Relaxed structures: Ti2PbBiO6

Sheets with different numbers of (0001) layers were taken from layered Ti2PbBiO6, stacked as in the bulk. Each sheet stands free in vacuum, and its atoms and in-plane lattice relaxed.

A sheet of Ti2PbBiO6 (R3), 1 layer, relaxed in rVV10:
10
Lattice="5.1898 0 0 -2.5949 4.4945 0 0 0 17.555" pbc="T T F"
Bi 2.595 1.498 6.487
O -0.742 1.498 7.592
O 1.668 3.103 7.592
O -0.927 4.388 7.592
Ti 0 0 8.75
Ti 0 2.996 8.75
O 0.684 1.498 9.808
O -1.639 3.153 9.808
O 0.956 4.337 9.808
Pb 2.595 1.498 11.045

A sheet of Ti2PbBiO6 (R3), 2 layers, relaxed in rVV10:
20
Lattice="5.2072 0 0 -2.6036 4.5096 0 0 0 24.5601" pbc="T T F"
Bi 2.604 1.503 6.868
O -0.729 1.507 7.847
O 1.663 3.125 7.847
O -0.934 4.387 7.847
Ti 0 0 9.058
Ti 0 3.006 9.114
O 0.671 1.494 10.04
O -1.645 3.181 10.04
O 0.974 4.343 10.04
Pb 2.604 1.503 11.713
Bi 0 0 12.958
O 1.861 0.006 14.346
O 4.272 1.608 14.346
O 1.678 2.895 14.346
Ti 0 3.006 15.324
Ti 2.604 1.503 15.536
O 0.963 1.683 16.52
O -1.628 2.834 16.52
O 0.665 4.502 16.52
Pb 0 0 17.689
